Relaxed structures from a DFT study of C on O's site in Y3Al5O12 (Ia-3d)

They can include metastable forms and reference structures, such as a clean host or a free molecule. Learned potentials proposed many of the starting structures, and made any amorphous part.

A periodic cell (Al40CO95Y24, charge +1, atomic moments summing to 0.6 μB), relaxed in r2SCAN:
160
Lattice="0 0 -12.0104 0 12.0104 0 12.0104 0 0" pbc="T T T"
Al 9.003 1.496 -12.008
Al 2.986 4.509 -11.955
Y 8.997 4.5 -12.004
Al 5.996 5.996 -12.002
Al 12.003 5.994 -12.005
Y 2.999 7.493 -11.997
Al 8.999 7.498 -12.007
Al 3.023 10.482 -11.997
Y 9.012 10.5 -11.996
Al 6.017 11.992 -11.995
Al 12.005 12.008 -12.004
Y 3.046 1.481 -11.932
O 5.397 1.773 -11.619
O 6.587 4.207 -11.627
O 0.6 7.781 -11.635
O 11.409 10.219 -11.635
O 7.793 0.364 -11.399
O 4.212 5.633 -11.372
O 10.216 6.362 -11.406
O 1.801 11.626 -11.418
O 9.606 2.634 -10.797
O 2.388 3.361 -10.763
O 8.403 8.626 -10.787
O 3.616 9.351 -10.783
Al 5.988 2.996 -10.485
Y 12.003 2.996 -10.517
Y 6.009 8.999 -10.498
Al 12.005 8.997 -10.505
O 11.639 0.605 -10.234
O 0.369 5.395 -10.222
O 6.373 6.606 -10.217
O 5.641 11.397 -10.208
O 3.367 1.205 -9.555
O 8.627 4.795 -9.613
O 2.629 7.214 -9.604
O 9.369 10.794 -9.618
O 7.211 2.397 -9.367
O 10.79 8.404 -9.369
O 1.213 9.602 -9.374
O 4.768 3.578 -9.334
Al 10.493 0.013 -9.029
Al 2.972 2.998 -8.979
Al 8.999 3.009 -9.014
Al 1.493 6.006 -9.003
Y 4.504 6.009 -9.011
Al 7.502 6.01 -8.998
Y 10.501 6.011 -9.013
Al 3.008 8.993 -9
Al 9.005 9.009 -9
Y 1.498 11.962 -9.043
Al 4.508 11.985 -8.986
Y 7.504 12.001 -9.004
O 10.787 3.639 -8.654
O 1.202 2.407 -8.634
O 4.794 8.378 -8.622
O 7.22 9.608 -8.626
O 9.361 1.223 -8.418
O 2.629 4.794 -8.383
O 8.635 7.221 -8.385
O 3.391 10.756 -8.409
O 5.63 0.607 -7.775
O 6.364 5.403 -7.785
O 0.362 6.612 -7.789
O 11.609 11.41 -7.811
Y 6.017 3.001 -7.492
Al 12.006 3.045 -7.523
Al 6.005 9.003 -7.496
Y 11.997 9.026 -7.502
O 8.384 3.379 -7.224
O 2.385 8.632 -7.209
O 9.619 9.392 -7.209
O 3.535 2.655 -7.11
O 1.799 0.281 -6.782
O 10.222 5.632 -6.592
O 4.195 6.367 -6.604
O 7.809 11.648 -6.592
O 11.323 1.854 -6.431
O 0.636 4.237 -6.363
O 6.599 7.789 -6.356
O 5.404 10.218 -6.363
Al 12.008 0.066 -6.093
Al 2.953 1.383 -6.076
Y 8.99 1.511 -6.018
Al 8.971 4.523 -6.016
Y 3.016 4.564 -6.031
Al 6.003 6.006 -6
Al 12.008 6.042 -6.011
Al 2.992 7.513 -5.992
Y 9.005 7.521 -6
Y 2.995 10.475 -5.99
Al 9.037 10.527 -5.985
Al 6.003 12 -5.997
O 6.585 1.784 -5.62
O 5.378 4.22 -5.636
O 11.411 7.813 -5.633
O 0.601 10.263 -5.614
O 4.195 0.344 -5.402
O 7.776 5.649 -5.391
O 1.783 6.38 -5.381
O 10.264 11.678 -5.368
O 9.544 3.392 -4.782
O 3.61 8.629 -4.778
O 8.417 9.392 -4.781
O 1.915 2.011 -4.724
Al 5.963 2.998 -4.498
Y 11.816 3.146 -4.537
Al 0.009 9.027 -4.496
Y 6.006 9.005 -4.493
C 0.911 0.918 -4.371
O 11.617 5.432 -4.215
O 5.608 6.58 -4.214
O 6.38 11.402 -4.207
O 8.641 1.213 -3.608
O 3.321 4.694 -3.641
O 9.365 7.226 -3.608
O 2.689 10.764 -3.521
O 4.71 2.405 -3.393
O 7.178 3.588 -3.358
O 1.217 8.4 -3.364
O 10.8 9.622 -3.364
Al 7.517 0.002 -2.997
Al 8.962 2.993 -2.989
Al 4.478 5.94 -3.016
Y 1.48 6.007 -2.986
Y 7.484 6.006 -2.993
Al 10.484 6.021 -2.986
Al 3.018 8.978 -2.981
Al 9.014 9.008 -2.997
Y 4.541 11.976 -2.975
Y 10.514 12.005 -3.001
Al 2.993 2.976 -2.819
Al 1.623 11.99 -2.83
O 1.208 3.577 -2.66
O 10.774 2.38 -2.647
O 7.231 8.398 -2.633
O 4.808 9.573 -2.618
O 9.361 4.784 -2.405
O 3.358 7.165 -2.411
O 8.668 10.812 -2.397
O 2.743 1.201 -2.215
O 6.384 0.608 -1.78
O 5.611 5.374 -1.784
O 11.633 6.603 -1.781
O 0.355 11.387 -1.785
Y 6.003 2.996 -1.478
Al 12.004 2.972 -1.513
Al 6.021 8.985 -1.487
Y 12.006 8.991 -1.492
O 8.388 2.631 -1.209
O 9.611 8.631 -1.211
O 2.405 9.348 -1.197
O 3.622 3.394 -1.148
O 10.222 0.371 -0.612
O 1.78 5.62 -0.597
O 7.781 6.364 -0.605
O 4.249 11.601 -0.573
O 0.609 1.774 -0.375
O 11.404 4.203 -0.387
O 5.397 7.776 -0.362
O 6.631 10.207 -0.364

A periodic cell (Al40CO95Y24, charge +3, atomic moments summing to 0.7 μB), relaxed in r2SCAN:
160
Lattice="0 0 -12.0104 0 12.0104 0 12.0104 0 0" pbc="T T T"
Y 3.068 1.513 -11.983
Al 9.004 1.501 -11.998
Al 2.994 4.521 -11.965
Y 9.007 4.507 -11.999
Al 6.005 6.009 -12.003
Y 3.002 7.509 -11.99
Al 9.005 7.501 -12.007
Y 8.995 10.497 -11.991
Al 6.02 12.004 -11.981
O 11.446 10.243 -11.698
O 5.411 1.784 -11.629
O 6.611 4.219 -11.633
O 0.609 7.787 -11.65
O 1.789 11.646 -11.49
O 7.798 0.366 -11.385
O 4.215 5.645 -11.373
O 10.226 6.369 -11.407
O 9.625 2.631 -10.789
O 2.383 3.366 -10.771
O 8.411 8.635 -10.787
O 3.594 9.407 -10.765
Y 0.001 3.018 -10.516
Al 6.017 3.001 -10.497
Al 0.002 9.013 -10.542
Y 6.015 9.007 -10.495
O 11.626 0.619 -10.298
O 0.375 5.391 -10.227
O 6.381 6.62 -10.21
O 5.63 11.398 -10.188
O 3.377 1.201 -9.618
O 8.655 4.794 -9.596
O 2.637 7.228 -9.594
O 9.395 10.8 -9.626
O 7.238 2.395 -9.37
O 4.79 3.593 -9.364
O 10.811 8.42 -9.387
O 1.224 9.621 -9.407
Y 1.509 11.957 -9.265
Al 10.507 0.033 -9.076
Al 4.508 0 -8.969
Al 3 3.002 -9.02
Al 9.025 3.003 -9.009
Al 1.506 6.002 -9.016
Y 4.515 6.008 -9.02
Al 7.521 6.019 -8.999
Y 10.514 6.006 -9.019
Al 2.998 9.009 -8.992
Al 9.017 9.014 -9.006
Y 7.51 12.007 -9.006
O 1.238 2.305 -8.588
O 10.824 3.59 -8.618
O 4.774 8.446 -8.618
O 7.239 9.619 -8.622
O 9.399 1.214 -8.385
O 2.627 4.778 -8.397
O 8.66 7.231 -8.385
O 3.292 10.889 -8.286
O 11.722 11.461 -7.894
O 5.637 0.619 -7.764
O 6.38 5.408 -7.788
O 0.378 6.616 -7.797
Al 0.023 2.974 -7.491
Y 6.056 3.043 -7.517
Y 0.008 8.978 -7.539
Al 6.018 9.011 -7.498
O 3.622 2.666 -7.204
O 8.407 3.377 -7.216
O 2.372 8.663 -7.199
O 9.654 9.42 -7.215
O 10.24 5.638 -6.596
O 4.2 6.379 -6.621
O 7.813 11.653 -6.594
O 0.644 4.202 -6.358
O 6.61 7.79 -6.369
O 5.411 10.217 -6.359
O 11.388 1.776 -6.309
Al 11.813 11.957 -6.2
O 1.66 0.565 -5.956
Al 3.253 1.5 -6.04
Y 8.947 1.53 -5.991
Al 8.986 4.536 -6.019
Y 3.022 4.578 -6.044
Al 6.011 6.014 -6.003
Al 0.007 6.052 -6.025
Al 2.995 7.515 -6.009
Y 9.007 7.52 -6.008
Al 9.005 10.51 -5.989
Al 6.048 11.987 -5.998
Y 3.034 10.453 -5.936
O 11.426 7.827 -5.654
O 6.6 1.8 -5.628
O 5.378 4.224 -5.639
O 0.541 10.326 -5.632
O 4.273 0.307 -5.396
O 7.784 5.651 -5.397
O 1.79 6.378 -5.403
O 10.236 11.672 -5.362
O 9.565 3.404 -4.781
O 3.615 8.636 -4.793
O 8.406 9.385 -4.782
C 1.464 1.139 -4.652
O 2.288 2.307 -4.697
Al 5.997 3.023 -4.497
Y 11.801 3.239 -4.499
Y 6.025 8.989 -4.49
Al 11.995 9.044 -4.512
O 11.624 5.462 -4.225
O 5.62 6.595 -4.22
O 6.39 11.4 -4.204
O 8.625 1.221 -3.61
O 3.338 4.73 -3.642
O 9.368 7.232 -3.612
O 2.681 10.778 -3.586
O 4.752 2.409 -3.395
O 7.207 3.61 -3.359
O 1.215 8.428 -3.4
O 10.78 9.635 -3.373
Al 7.499 0.011 -2.99
Al 8.972 3.002 -2.982
Y 1.499 6.023 -2.99
Al 4.491 5.968 -3.015
Y 7.497 6.007 -2.993
Al 10.49 6.038 -2.983
Al 3.018 8.982 -2.985
Al 8.999 8.994 -2.992
Al 1.654 0.017 -2.929
Al 3.028 3.022 -2.864
Y 4.572 11.973 -2.943
Y 10.417 11.975 -2.946
O 10.812 2.337 -2.677
O 1.201 3.583 -2.678
O 7.225 8.398 -2.626
O 4.8 9.594 -2.625
O 9.393 4.78 -2.406
O 3.36 7.192 -2.418
O 8.63 10.804 -2.385
O 2.728 1.227 -2.275
O 0.348 11.5 -1.928
O 6.389 0.62 -1.768
O 5.619 5.39 -1.786
O 11.648 6.622 -1.79
Y 6.021 3.016 -1.483
Al 12.008 2.983 -1.515
Al 6.014 8.996 -1.486
Y 12.004 8.97 -1.516
O 8.412 2.633 -1.211
O 3.624 3.405 -1.166
O 9.615 8.637 -1.212
O 2.396 9.372 -1.222
O 10.208 0.368 -0.636
O 1.788 5.631 -0.605
O 7.79 6.37 -0.607
O 4.251 11.624 -0.592
O 0.617 1.791 -0.384
O 11.409 4.208 -0.389
O 5.388 7.793 -0.355
O 6.621 10.219 -0.356
Al 11.993 0.034 -0.066
Al -0.001 6 0
Al 3.03 10.495 -0.02

A periodic cell (Al20CO47Y12, charge +2), relaxed in r2SCAN:
80
Lattice="6.0052 6.0052 -6.0052 6.0052 6.0052 6.0052 6.0052 -6.0052 -6.0052" pbc="T T T"
O 11.605 0.586 -10.304
Al 10.486 -0.02 -9.086
Al 9.038 2.962 -9.007
O 13.247 2.314 -8.613
O 9.366 1.174 -8.436
Al 12.03 2.978 -7.514
O 8.402 3.355 -7.226
O 7.8 -0.364 -6.599
O 6.607 -4.216 -6.395
O 11.296 1.811 -6.399
O 12.649 4.205 -6.381
Al 11.829 0.018 -6.166
Al 8.997 -1.484 -5.963
Al 6.025 -0.025 -6.007
Y 8.936 1.524 -5.981
Al 9.012 4.509 -6.039
Y 15.003 4.539 -6.027
O 6.588 1.79 -5.645
O 7.786 5.65 -5.477
O 10.225 -0.325 -5.35
O 13.803 6.367 -5.401
O 8.401 -2.635 -4.775
O 9.557 3.419 -4.76
O 14.195 2.344 -4.685
Y 6.017 -3.006 -4.521
Al 5.988 3.025 -4.538
Y 11.858 3.132 -4.526
O 6.398 -0.619 -4.217
O 11.619 5.432 -4.202
O 15.363 4.724 -3.669
O 8.63 1.224 -3.596
O 9.372 7.211 -3.615
O 4.755 2.425 -3.421
O 7.2 3.615 -3.393
O 13.23 8.412 -3.403
Y 7.497 5.96 -3.229
Y 4.568 -0.044 -2.971
Al 7.509 0.001 -3.003
Y 10.462 -0.022 -2.993
Al 8.972 3.008 -2.978
Al 10.49 6.015 -2.964
Y 13.501 5.994 -3.002
Al 8.995 8.987 -3.005
Al 3.006 3.004 -2.892
O 10.78 2.386 -2.654
O 4.828 -2.431 -2.645
O 13.223 3.6 -2.642
O 8.642 -1.219 -2.392
O 2.756 1.225 -2.258
O 9.302 4.854 -2.31
O 5.683 5.447 -1.87
O 6.394 0.618 -1.784
O 11.64 6.622 -1.776
Y 6.005 3.001 -1.522
Al 12.005 2.995 -1.516
Y 12.045 9 -1.538
O 8.375 2.658 -1.198
O 3.648 3.442 -1.187
O 9.595 8.634 -1.167
O 10.19 0.358 -0.662
O 4.26 -0.398 -0.591
O 11.403 4.208 -0.38
Al 12.004 0.03 -0.082
Al 6.018 0.02 0.003
Y 3.056 1.519 0.011
Al 8.997 1.502 -0.013
O 7.638 6.532 -0.028
Al 9.159 7.502 0.045
Y 9.001 4.47 0.09
O 11.425 10.243 0.291
O 5.418 1.807 0.352
O 6.529 4.307 0.382
O 10.261 6.32 0.611
O 9.628 2.614 1.199
C 7.31 7.067 1.383
Al 5.99 3.025 1.497
O 8.729 4.726 2.446
O 4.77 3.597 2.65
Al 7.695 6.025 3.009
O 6.385 5.5 4.064

A periodic cell (Al20CO47Y12, charge +2), relaxed in r2SCAN:
80
Lattice="6.0052 6.0052 -6.0052 6.0052 6.0052 6.0052 6.0052 -6.0052 -6.0052" pbc="T T T"
O 11.667 0.615 -10.251
Al 10.511 0.015 -9.079
Al 9.023 2.995 -9.012
O 13.203 2.403 -8.596
O 9.425 1.222 -8.392
Al 12.022 3.177 -7.543
O 8.426 3.36 -7.214
O 7.91 -0.35 -6.511
Al 12.222 0.442 -6.491
O 6.629 -4.22 -6.372
O 11.403 1.978 -6.375
O 12.62 4.334 -6.379
Al 6.054 -0.001 -5.96
Y 9.01 1.536 -5.969
Al 9.018 4.519 -6.029
Y 14.994 4.523 -5.971
Al 9.085 -1.523 -5.926
O 6.638 1.789 -5.594
O 7.794 5.628 -5.423
O 13.789 6.416 -5.369
O 10.396 -0.432 -5.17
O 8.429 -2.655 -4.754
O 14.294 2.596 -4.804
O 9.604 3.406 -4.779
Y 6.024 -3.006 -4.503
Al 5.994 2.998 -4.476
Y 11.938 3.261 -4.489
O 6.365 -0.61 -4.199
O 11.648 5.473 -4.208
O 8.645 1.216 -3.594
O 15.377 4.786 -3.62
O 9.378 7.198 -3.58
O 4.75 2.41 -3.356
O 7.213 3.597 -3.343
O 13.23 8.371 -3.317
Y 7.574 5.923 -3.152
Y 4.457 0.024 -3.015
Al 7.479 0.025 -2.996
Al 9.009 2.978 -2.992
Al 14.96 2.995 -3.016
Y 13.546 6.038 -2.959
Al 8.987 8.982 -2.953
Y 10.436 -0.067 -2.87
Al 10.529 6.017 -2.949
O 4.777 -2.33 -2.659
O 10.873 2.307 -2.688
O 13.212 3.673 -2.634
O 8.587 -1.212 -2.363
O 9.445 4.734 -2.409
O 6.353 0.676 -1.798
O 5.669 5.461 -1.846
O 11.677 6.593 -1.734
Y 5.97 3.018 -1.49
Al 12.037 2.977 -1.511
Y 12.015 8.998 -1.435
O 8.393 2.667 -1.184
O 3.605 3.375 -1.203
O 9.633 8.681 -1.168
O 7.953 6.397 -0.758
O 4.21 -0.335 -0.62
O 10.206 0.372 -0.576
O 11.439 4.21 -0.375
Al 12.002 0.005 0.004
Al 6.011 0.077 -0.015
Y 2.971 1.5 -0.01
Al 8.998 1.517 0.022
Y 9.14 4.503 -0.029
Al 9.07 7.534 0.016
O 5.386 1.809 0.365
O 11.408 10.228 0.407
O 6.447 4.252 0.612
O 10.253 6.391 0.632
C 5.978 5.519 1.133
O 9.64 2.638 1.218
Al 5.935 2.876 1.625
O 8.626 4.755 2.335
O 4.753 3.532 2.729
Al 7.424 5.851 2.958
O 8.486 7.193 3.494
O 6.345 5.389 4.249

A periodic cell (Al20CO47Y12, charge +1, atomic moments summing to 0.6 μB), relaxed in r2SCAN:
80
Lattice="6.0052 6.0052 -6.0052 6.0052 6.0052 6.0052 6.0052 -6.0052 -6.0052" pbc="T T T"
Al 12 0.003 -11.999
O 11.649 0.6 -10.231
Al 10.494 -0.017 -9.062
Al 9.079 2.967 -8.977
O 13.249 2.407 -8.646
O 9.409 1.196 -8.385
Al 12.069 3.066 -7.519
O 8.428 3.381 -7.201
O 7.742 -0.354 -6.633
O 6.616 -4.217 -6.37
O 11.401 1.91 -6.36
O 12.646 4.291 -6.395
Al 11.885 0.193 -6.246
Al 8.959 -1.487 -6.048
Y 8.939 1.529 -5.972
Al 9.033 4.525 -6.003
Y 15.015 4.52 -5.996
O 6.594 1.791 -5.616
O 10.166 -0.319 -5.523
O 7.801 5.64 -5.405
O 13.801 6.405 -5.391
O 8.409 -2.614 -4.804
O 14.315 2.602 -4.795
O 9.613 3.401 -4.772
Y 6.015 -2.998 -4.505
Al 5.988 3.003 -4.487
Y 11.954 3.203 -4.511
O 6.372 -0.589 -4.223
O 11.65 5.459 -4.231
O 8.655 1.228 -3.603
O 15.354 4.777 -3.629
O 9.387 7.227 -3.627
O 4.768 2.403 -3.354
O 7.21 3.598 -3.358
O 13.245 8.393 -3.306
Y 7.54 5.99 -3.053
Al 9.003 -3.002 -3.004
Y 10.51 -0.056 -3.023
Y 4.528 0.02 -3.001
Al 7.514 0.018 -3.014
Al 9.008 3.001 -2.997
Al 14.959 2.978 -3.018
Al 10.509 6.023 -2.996
Y 13.514 6.034 -2.973
O 10.855 2.313 -2.693
O 4.847 -2.407 -2.631
O 13.196 3.634 -2.641
O 8.647 -1.199 -2.415
O 2.577 1.176 -2.419
O 9.417 4.768 -2.416
O 6.395 0.655 -1.799
O 5.623 5.374 -1.832
O 11.618 6.629 -1.777
Y 5.963 3.021 -1.521
Al 12.007 2.979 -1.509
Y 11.99 9.002 -1.455
O 8.387 2.683 -1.187
O 3.571 3.367 -1.24
O 9.597 8.662 -1.2
O 7.792 6.378 -0.743
O 4.239 -0.327 -0.592
O 10.216 0.376 -0.618
O 11.386 4.206 -0.38
Al 6.036 0.066 -0.02
Y 2.979 1.516 -0.002
Al 9.011 1.514 -0.003
Y 9.064 4.525 0.025
Al 11.989 6.007 -0.005
Al 8.958 7.509 -0.024
O 5.459 1.876 0.357
O 11.384 10.224 0.405
O 10.198 6.401 0.6
O 6.684 4.383 0.7
O 9.639 2.614 1.22
C 6.556 5.698 1.467
Al 6.015 2.971 1.598
O 8.812 4.711 2.473
O 4.774 3.588 2.666
Al 7.587 5.791 3.109
O 6.357 5.376 4.286

A periodic cell (Al40CO95Y24, charge +3, atomic moments summing to 0.6 μB), relaxed in r2SCAN:
160
Lattice="0 0 -12.0104 0 12.0104 0 12.0104 0 0" pbc="T T T"
Al 6.012 0 -12.002
Al 9.031 1.49 -11.989
Y 9.02 4.491 -11.984
Al 0.006 5.982 -11.992
Al 6.011 5.991 -11.987
Y 3.014 7.505 -11.992
Al 8.999 7.483 -11.987
Y 8.989 10.485 -11.981
Y 3.023 1.495 -11.884
Al 2.988 4.515 -11.938
O 11.447 10.234 -11.681
O 5.397 1.777 -11.605
O 6.614 4.202 -11.611
O 0.61 7.776 -11.632
O 7.808 0.365 -11.402
O 4.22 5.63 -11.361
O 10.229 6.356 -11.391
O 1.789 11.627 -11.438
O 9.637 2.612 -10.765
O 8.396 8.622 -10.777
O 3.61 9.392 -10.802
O 2.382 3.367 -10.742
Al 6.012 2.99 -10.472
Y 12.003 2.988 -10.485
Al 0.015 9.012 -10.535
Y 6.001 9.002 -10.494
O 11.659 0.58 -10.221
O 0.37 5.378 -10.206
O 6.383 6.605 -10.201
O 5.641 11.41 -10.224
O 3.363 1.2 -9.587
O 8.652 4.775 -9.584
O 2.633 7.228 -9.585
O 9.375 10.784 -9.626
O 10.807 8.408 -9.393
O 1.221 9.616 -9.39
O 7.239 2.384 -9.348
O 4.783 3.572 -9.332
Y 7.512 0.003 -9
Al 2.986 3.006 -8.972
Al 9.024 2.99 -8.981
Al 1.504 6.001 -9.005
Y 4.517 6.005 -9.002
Al 7.514 5.999 -8.989
Y 10.506 5.981 -9.007
Al 3.008 9.009 -9.018
Al 8.992 9.001 -9.003
Y 1.519 11.958 -9.044
Al 4.525 12.003 -9.003
Al 10.501 11.994 -9.034
O 1.218 2.356 -8.598
O 10.813 3.586 -8.58
O 4.775 8.407 -8.606
O 7.224 9.617 -8.626
O 9.416 1.199 -8.356
O 2.629 4.789 -8.377
O 8.652 7.218 -8.385
O 3.398 10.783 -8.398
O 5.636 0.612 -7.777
O 6.376 5.394 -7.775
O 0.369 6.621 -7.792
O 11.629 11.325 -7.811
Y 11.974 8.946 -7.592
Al 0.037 2.997 -7.463
Y 6.028 3.013 -7.486
Al 6.021 8.999 -7.498
O 3.543 2.647 -7.151
O 8.41 3.369 -7.196
O 2.32 8.687 -7.169
O 9.626 9.394 -7.214
O 1.756 0.251 -6.636
O 10.243 5.664 -6.574
O 4.194 6.37 -6.616
O 7.804 11.659 -6.578
O 6.614 7.787 -6.364
O 5.432 10.229 -6.364
O 0.642 4.231 -6.343
Al 11.936 0.004 -6.19
O 11.511 1.78 -6.239
Al 2.978 1.395 -6.097
Al 6.025 0.017 -5.994
Y 8.965 1.521 -5.969
Al 9.006 4.528 -6.003
Y 3.032 4.557 -6.031
Al 6.011 6.006 -5.995
Al 0.018 6.051 -6.014
Al 2.983 7.511 -6.008
Y 8.978 7.519 -5.999
Y 3.18 10.46 -6.042
Al 9.017 10.522 -5.99
O 11.462 7.905 -5.665
O 6.608 1.801 -5.606
O 5.377 4.224 -5.623
O 4.224 0.382 -5.417
O 7.788 5.636 -5.395
O 1.783 6.382 -5.391
O 10.258 11.685 -5.39
O 0.573 10.625 -5.037
O 9.604 3.395 -4.773
O 3.662 8.591 -4.806
O 8.399 9.397 -4.777
O 2.168 2.279 -4.711
Al 5.994 3.022 -4.48
Y 11.871 3.229 -4.461
Y 6.033 8.993 -4.476
Al 11.942 9.024 -4.428
O 11.628 5.483 -4.223
O 5.649 6.598 -4.21
O 6.34 11.421 -4.199
C 1.731 1.283 -3.775
O 8.617 1.213 -3.598
O 3.364 4.794 -3.64
O 9.368 7.215 -3.614
O 2.85 10.682 -3.632
Al 1.305 11.389 -3.51
O 1.216 8.452 -3.373
O 4.747 2.459 -3.348
O 7.221 3.598 -3.348
O 10.714 9.581 -3.324
Y 4.504 0.013 -2.997
Al 7.469 0.01 -2.987
Al 8.993 2.998 -2.976
Al 4.524 6.002 -3.001
Y 7.509 5.986 -2.986
Al 10.492 6.028 -2.974
Y 1.493 6.056 -2.984
Al 3.089 8.95 -2.982
Al 8.981 8.979 -2.974
Y 10.394 11.976 -2.914
Al 3.076 3.189 -2.844
O 10.823 2.345 -2.653
O 2.508 1.394 -2.643
O 1.218 3.691 -2.64
O 7.238 8.375 -2.612
O 4.839 9.567 -2.604
O 9.402 4.771 -2.39
O 3.377 7.193 -2.398
O 8.6 10.807 -2.366
O 0.36 11.335 -2.036
O 6.355 0.627 -1.775
O 5.621 5.371 -1.773
O 11.645 6.611 -1.774
Al 0.029 2.976 -1.502
Y 6.041 2.995 -1.457
Al 6.035 8.978 -1.469
Y 11.989 8.96 -1.479
O 8.428 2.618 -1.199
O 9.597 8.624 -1.186
O 2.412 9.351 -1.229
O 3.598 3.358 -1.128
O 4.186 11.686 -0.651
O 10.253 0.355 -0.614
O 1.795 5.632 -0.588
O 7.795 6.345 -0.594
O 0.644 1.756 -0.384
O 11.423 4.184 -0.363
O 6.605 10.222 -0.351
O 5.407 7.771 -0.345
Al 0.022 0.003 -0.01
Al 3.012 10.501 -0.04

A periodic cell (Al20CO47Y12, charge +3, atomic moments summing to 0.7 μB), relaxed in r2SCAN:
80
Lattice="6.0052 6.0052 -6.0052 6.0052 6.0052 6.0052 6.0052 -6.0052 -6.0052" pbc="T T T"
O 11.645 0.58 -10.31
Al 10.496 -0.001 -9.125
Al 9.081 2.945 -8.987
O 13.236 2.275 -8.593
O 9.433 1.185 -8.372
Al 12.057 3.033 -7.513
O 8.412 3.364 -7.22
O 7.765 -0.35 -6.618
O 6.632 -4.242 -6.412
O 12.63 4.274 -6.408
Al 11.576 0.177 -6.346
O 11.377 1.898 -6.31
Al 8.929 -1.518 -6.026
Al 9.04 4.521 -6.048
Y 14.992 4.5 -6.02
Y 8.859 1.555 -5.941
O 6.585 1.787 -5.631
O 7.783 5.629 -5.491
O 10.156 -0.348 -5.442
O 13.801 6.378 -5.406
O 8.384 -2.653 -4.791
O 14.313 2.638 -4.762
O 9.59 3.435 -4.766
Y 6.04 -3.04 -4.51
Al 5.978 3.02 -4.53
Y 11.94 3.259 -4.502
O 6.382 -0.618 -4.233
O 11.637 5.473 -4.229
O 15.373 4.781 -3.658
O 9.371 7.194 -3.67
O 8.639 1.212 -3.607
O 4.776 2.409 -3.389
O 7.216 3.601 -3.405
O 13.255 8.388 -3.348
Y 7.53 5.923 -3.244
Y 10.437 -0.068 -2.986
Y 4.557 -0.012 -3.004
Al 7.5 -0.008 -3.018
Al 9.005 2.992 -3.004
Al 14.982 3.016 -3.017
Al 10.505 6.032 -2.984
Y 13.529 6.025 -2.982
Al 8.985 8.949 -2.997
O 10.847 2.33 -2.709
O 4.85 -2.433 -2.644
O 13.209 3.654 -2.642
O 2.61 1.195 -2.467
O 8.619 -1.245 -2.415
O 9.365 4.818 -2.354
O 5.671 5.404 -1.892
O 6.397 0.651 -1.808
O 11.637 6.624 -1.78
Y 5.999 2.974 -1.571
Al 12.031 2.96 -1.533
Y 11.995 8.973 -1.498
O 8.4 2.654 -1.213
O 3.597 3.391 -1.238
O 9.537 8.549 -1.19
O 10.206 0.349 -0.681
O 4.245 -0.332 -0.622
O 11.432 4.183 -0.389
Al 11.993 0.004 -0.084
Al 6.034 0.058 -0.028
Y 3.002 1.514 -0.048
Al 9.006 1.475 -0.029
Y 9.225 4.413 -0.013
Al 12.017 5.996 -0.008
O 7.637 6.251 -0.049
Al 9.02 7.514 0.127
O 5.459 1.875 0.323
O 11.4 10.222 0.312
O 6.695 4.357 0.619
O 10.233 6.355 0.598
C 6.942 5.666 1.064
O 9.658 2.571 1.196
Al 5.997 2.944 1.581
O 8.801 4.695 2.435
O 4.761 3.573 2.652
Al 7.632 5.851 3.019
O 6.35 5.414 4.103

A periodic cell (Al20CO47Y12, charge +4), relaxed in HSE06:
80
Lattice="6.0052 6.0052 -6.0052 6.0052 6.0052 6.0052 6.0052 -6.0052 -6.0052" pbc="T T T"
O 11.67 0.6 -10.23
Al 10.511 0.023 -9.056
Al 9.111 2.948 -8.977
Al 14.943 3.005 -8.941
Al 9.079 -2.727 -8.822
O 13.228 2.341 -8.589
O 9.399 1.199 -8.378
Al 12.076 2.985 -7.437
O 8.408 3.369 -7.233
O 7.798 -0.327 -6.579
O 6.668 -4.223 -6.4
O 12.654 4.249 -6.326
Al 11.905 0.008 -6.194
O 11.518 1.794 -6.199
Al 8.987 4.553 -6.075
Al 6.028 -5.971 -6.026
Al 6.024 0.017 -5.991
Y 8.95 1.546 -5.964
Y 15.031 4.595 -6.033
Al 8.98 -1.447 -5.914
O 6.591 1.808 -5.599
O 10.235 -0.296 -5.357
O 7.783 5.659 -5.439
O 13.799 6.413 -5.402
O 9.567 3.446 -4.801
O 8.373 -2.593 -4.721
O 14.113 2.132 -4.633
Y 6.025 -3.026 -4.47
Al 5.973 3.049 -4.515
Y 11.772 3.331 -4.48
O 6.34 -0.595 -4.192
O 11.61 5.542 -4.244
O 15.357 4.828 -3.676
O 8.618 1.246 -3.588
O 9.334 7.221 -3.578
O 4.72 2.496 -3.354
O 7.196 3.615 -3.368
O 13.221 8.497 -3.355
Y 4.548 -0.057 -2.992
Al 7.476 0.034 -3.004
Al 8.971 3.014 -3.002
Y 7.508 5.941 -3.04
Al 10.497 6.052 -2.973
Y 13.496 6.103 -2.996
Y 10.393 -0.02 -2.937
O 10.85 2.341 -2.677
O 13.226 3.701 -2.678
O 4.856 -2.44 -2.557
O 8.594 -1.171 -2.35
O 9.432 4.767 -2.411
O 6.357 0.66 -1.794
O 5.581 5.319 -1.81
O 11.635 6.652 -1.774
Y 5.999 2.951 -1.557
Al 12.055 2.992 -1.515
Y 11.995 8.988 -1.454
O 8.353 2.685 -1.177
O 3.585 3.398 -1.113
O 9.488 8.675 -1.089
O 4.193 -0.269 -0.643
O 10.224 0.383 -0.638
O 7.746 6.212 -0.638
O 11.45 4.207 -0.371
Al 8.959 7.361 -0.123
Al 6.027 0.087 -0.02
Al 9.008 1.523 0.001
Y 9.216 4.448 -0.045
Y 3.001 1.533 0.173
O 11.406 10.268 0.328
O 5.432 1.914 0.353
O 10.217 6.384 0.587
O 6.534 4.618 0.984
O 9.69 2.587 1.212
Al 5.901 3.016 1.605
C 7.909 7.194 2.287
O 8.876 4.684 2.366
Al 7.29 5.258 2.517
O 4.683 3.548 2.74
O 8.498 7.429 3.384
O 6.347 5.346 3.973
